Relaxed structures: Hg3Zn5S8

Biaxial strain was applied to Hg3Zn5S8 in the (0001) plane. Positive strain is tensile. Indices refer to the conventional cell of the ordered crystal (P3m1). The atoms and the rest of the lattice relaxed, so that the only stress is the imposed one.

Hg3Zn5S8 (P3m1), +1% biaxial strain in the (0001) plane, relaxed in PBE (VASP):
{"group": "P3m1", "cell": {"a": 4.017, "c": 26.164}, "sites": [["Hg", "1a", 0, 0, 0.2426], ["Hg", "1b", "1/3", "2/3", 0.4978], ["Hg", "1c", "2/3", "1/3", 0.7528], ["S", "1a", 0, 0, 0.1448], ["S", "1a", 0, 0, 0.5387], ["S", "1a", 0, 0, 0.7937], ["S", "1b", "1/3", "2/3", 0.3999], ["S", "1b", "1/3", "2/3", 0.9103], ["S", "1c", "2/3", "1/3", 0.0277], ["S", "1c", "2/3", "1/3", 0.2836], ["S", "1c", "2/3", "1/3", 0.655], ["Zn", "1a", 0, 0, 0.6283], ["Zn", "1a", 0, 0, 0.8832], ["Zn", "1b", "1/3", "2/3", 0.0002], ["Zn", "1c", "2/3", "1/3", 0.1177], ["Zn", "1c", "2/3", "1/3", 0.3732]]}

Hg3Zn5S8 (P3m1), +2% biaxial strain in the (0001) plane, relaxed in PBE (VASP):
{"group": "P3m1", "cell": {"a": 4.057, "c": 25.992}, "sites": [["Hg", "1a", 0, 0, 0.2434], ["Hg", "1b", "1/3", "2/3", 0.4984], ["Hg", "1c", "2/3", "1/3", 0.7533], ["S", "1a", 0, 0, 0.1447], ["S", "1a", 0, 0, 0.5382], ["S", "1a", 0, 0, 0.7931], ["S", "1b", "1/3", "2/3", 0.3997], ["S", "1b", "1/3", "2/3", 0.9098], ["S", "1c", "2/3", "1/3", 0.0274], ["S", "1c", "2/3", "1/3", 0.2832], ["S", "1c", "2/3", "1/3", 0.6546], ["Zn", "1a", 0, 0, 0.6284], ["Zn", "1a", 0, 0, 0.8832], ["Zn", "1b", "1/3", "2/3", 0.0004], ["Zn", "1c", "2/3", "1/3", 0.118], ["Zn", "1c", "2/3", "1/3", 0.3735]]}

Hg3Zn5S8 (P3m1), +3% biaxial strain in the (0001) plane, relaxed in PBE (VASP):
{"group": "P3m1", "cell": {"a": 4.096, "c": 25.825}, "sites": [["Hg", "1a", 0, 0, 0.2441], ["Hg", "1b", "1/3", "2/3", 0.4991], ["Hg", "1c", "2/3", "1/3", 0.7539], ["S", "1a", 0, 0, 0.1445], ["S", "1a", 0, 0, 0.5377], ["S", "1a", 0, 0, 0.7926], ["S", "1b", "1/3", "2/3", 0.3995], ["S", "1b", "1/3", "2/3", 0.9094], ["S", "1c", "2/3", "1/3", 0.0271], ["S", "1c", "2/3", "1/3", 0.2829], ["S", "1c", "2/3", "1/3", 0.6543], ["Zn", "1a", 0, 0, 0.6286], ["Zn", "1a", 0, 0, 0.8833], ["Zn", "1b", "1/3", "2/3", 0.0005], ["Zn", "1c", "2/3", "1/3", 0.1183], ["Zn", "1c", "2/3", "1/3", 0.3738]]}

Hg3Zn5S8 (P3m1), +3% biaxial strain in the (0001) plane, other dimensions held, relaxed in PBE (VASP):
{"group": "P3m1", "cell": {"a": 4.096, "c": 26.342}, "sites": [["Hg", "1a", 0, 0, 0.2436], ["Hg", "1b", "1/3", "2/3", 0.4985], ["Hg", "1c", "2/3", "1/3", 0.7534], ["S", "1a", 0, 0, 0.1451], ["S", "1a", 0, 0, 0.5382], ["S", "1a", 0, 0, 0.793], ["S", "1b", "1/3", "2/3", 0.4], ["S", "1b", "1/3", "2/3", 0.91], ["S", "1c", "2/3", "1/3", 0.0277], ["S", "1c", "2/3", "1/3", 0.2833], ["S", "1c", "2/3", "1/3", 0.6549], ["Zn", "1a", 0, 0, 0.628], ["Zn", "1a", 0, 0, 0.8828], ["Zn", "1b", "1/3", "2/3", 0.0001], ["Zn", "1c", "2/3", "1/3", 0.1179], ["Zn", "1c", "2/3", "1/3", 0.3731]]}
